Relaxed structures: ZrO2

Biaxial strain was applied to ZrO2 in the (110) plane. Positive strain is tensile. The atoms and the rest of the lattice relaxed, so that the only stress is the imposed one.

ZrO2 (I41/amd), relaxed in MS-B86bl (VASP):
{"group": "I4_1/amd", "origin": 2, "cell": {"a": 4.024, "c": 10.796}, "sites": [["O", "8e", 0, 0.25, 0.1744], ["Zr", "4b", 0, 0.25, 0.375]]}

ZrO2 (I41/amd), -1.2% biaxial strain in the (110) plane, relaxed in r2SCAN (VASP):
{"group": "Fddd", "origin": 2, "cell": {"a": 5.609, "b": 5.764, "c": 10.582}, "sites": [["O", "16g", 0.125, 0.125, 0.3275], ["Zr", "8a", 0.125, 0.125, 0.125]]}

ZrO2 (I41/amd), -1.2% biaxial strain in the (110) plane, relaxed in PBEsol (VASP):
{"group": "Fddd", "origin": 2, "cell": {"a": 5.59, "b": 5.745, "c": 10.533}, "sites": [["O", "16g", 0.125, 0.125, 0.3277], ["Zr", "8a", 0.125, 0.125, 0.125]]}

ZrO2 (I41/amd), -1.2% biaxial strain in the (110) plane, relaxed in MS-B86bl (VASP):
{"group": "Fddd", "origin": 2, "cell": {"a": 5.622, "b": 5.777, "c": 10.667}, "sites": [["O", "16g", 0.125, 0.125, 0.3269], ["Zr", "8a", 0.125, 0.125, 0.125]]}

ZrO2 (I41/amd), +1.2% biaxial strain in the (110) plane, relaxed in r2SCAN (VASP):
{"group": "Fddd", "origin": 2, "cell": {"a": 5.591, "b": 5.746, "c": 10.839}, "sites": [["O", "16g", 0.125, 0.125, 0.425], ["Zr", "8b", 0.125, 0.125, 0.625]]}

ZrO2 (I41/amd), +1.2% biaxial strain in the (110) plane, relaxed in PBEsol (VASP):
{"group": "Fddd", "origin": 2, "cell": {"a": 5.571, "b": 5.726, "c": 10.789}, "sites": [["O", "16g", 0.125, 0.125, 0.425], ["Zr", "8b", 0.125, 0.125, 0.625]]}

ZrO2 (I41/amd), +1.2% biaxial strain in the (110) plane, relaxed in MS-B86bl (VASP):
{"group": "Fddd", "origin": 2, "cell": {"a": 5.604, "b": 5.759, "c": 10.926}, "sites": [["O", "16g", 0.125, 0.125, 0.4256], ["Zr", "8b", 0.125, 0.125, 0.625]]}

ZrO2 (I41/amd), +2.4% biaxial strain in the (110) plane, relaxed in r2SCAN (VASP):
{"group": "Fddd", "origin": 2, "cell": {"a": 5.504, "b": 5.814, "c": 10.968}, "sites": [["O", "16g", 0.125, 0.125, 0.4262], ["Zr", "8b", 0.125, 0.125, 0.625]]}

ZrO2 (I41/amd), +2.4% biaxial strain in the (110) plane, relaxed in PBEsol (VASP):
{"group": "Fddd", "origin": 2, "cell": {"a": 5.482, "b": 5.794, "c": 10.917}, "sites": [["O", "16g", 0.125, 0.125, 0.4262], ["Zr", "8b", 0.125, 0.125, 0.625]]}

ZrO2 (I41/amd), +2.4% biaxial strain in the (110) plane, relaxed in MS-B86bl (VASP):
{"group": "Fddd", "origin": 2, "cell": {"a": 5.518, "b": 5.827, "c": 11.056}, "sites": [["O", "16g", 0.125, 0.125, 0.4267], ["Zr", "8b", 0.125, 0.125, 0.625]]}

ZrO2 (I41/amd), +2.4% biaxial strain in the (110) plane, other dimensions held, relaxed in r2SCAN (VASP):
{"group": "Fddd", "origin": 2, "cell": {"a": 5.678, "b": 5.814, "c": 10.968}, "sites": [["O", "16g", 0.125, 0.125, 0.4258], ["Zr", "8b", 0.125, 0.125, 0.625]]}

ZrO2 (I41/amd), +2.4% biaxial strain in the (110) plane, other dimensions held, relaxed in PBEsol (VASP):
{"group": "Fddd", "origin": 2, "cell": {"a": 5.658, "b": 5.794, "c": 10.917}, "sites": [["O", "16g", 0.125, 0.125, 0.4257], ["Zr", "8b", 0.125, 0.125, 0.625]]}

ZrO2 (I41/amd), +2.4% biaxial strain in the (110) plane, other dimensions held, relaxed in MS-B86bl (VASP):
{"group": "Fddd", "origin": 2, "cell": {"a": 5.691, "b": 5.827, "c": 11.056}, "sites": [["O", "16g", 0.125, 0.125, 0.4263], ["Zr", "8b", 0.125, 0.125, 0.625]]}
